Crystal record: Hf3Zr2V3N8 (R3m)

The starting structure is that of HfN (Fm-3m), with 3/8 of the Hf replaced by V and 1/4 of the Hf replaced by Zr in one ordered arrangement.

Structure relaxed by PBEsol in our DFT code. Relaxed separately: the machine-learned potential PET-OMat-S.

Computing times, on virtual CPUs of a shared AMD EPYC server
Method | k-points | One run
PBEsol (our DFT code) | 12×12×12 | 69 s on 6 CPUs
r2SCAN (VASP) | 12×12×12 | not given
PET-OMat-S | n/a | under 1 s on 1 CPU
PBEsol+DMFT (w2dynamics) | 12×12×12 | not given
One run is the wall time to compute the 16-atom cell from scratch, at fixed geometry with those k-points, plus any analysis of its bands, orbitals and charges, which differs between methods. DMFT's k-points and times are for primitive cells, which can have fewer atoms, and one run covers its bands and all the iterations of its loop.

The density of states is a broadened average over interpolated bands, and can be 20% or more from the value at the Fermi level itself. A review of the runs doubts the density of states, as the cell's symmetry or starting geometry may have kept it from a lower structure.

The crystal is trigonal (R3m). Its primitive cell in POSCAR format:
Hf3Zr2V3N8
1.0
1.5601 2.7021 0
-1.5601 2.7021 0
0 -1.8014 19.8075
N V Zr Hf
8 3 2 3
Direct
0.6862 0.6862 0.0586
0.065 0.065 0.1951
0.4415 0.4415 0.3244
0.8119 0.8119 0.4357
0.1825 0.1825 0.5474
0.5584 0.5584 0.6752
0.9391 0.9391 0.8173
0.3152 0.3152 0.9457
0.0012 0.0012 0.0036
0.129 0.129 0.3872
0.4949 0.4949 0.4846
0.3751 0.3751 0.1252
0.2486 0.2486 0.7458
0.7534 0.7534 0.2601
0.8707 0.8707 0.612
0.6274 0.6274 0.8822

Property | Method and value
Formation energy (eV/atom) | PBEsol gives −1.566, PET-OMat-S gives −1.493
Bulk modulus (GPa) | PET-OMat-S gives 230
Density of states within 0.4 eV of E_F (states/eV per atom) | PBEsol gives 0.54

At 0 K, PET-OMat-S finds no imaginary vibration in a supercell of 64 atoms.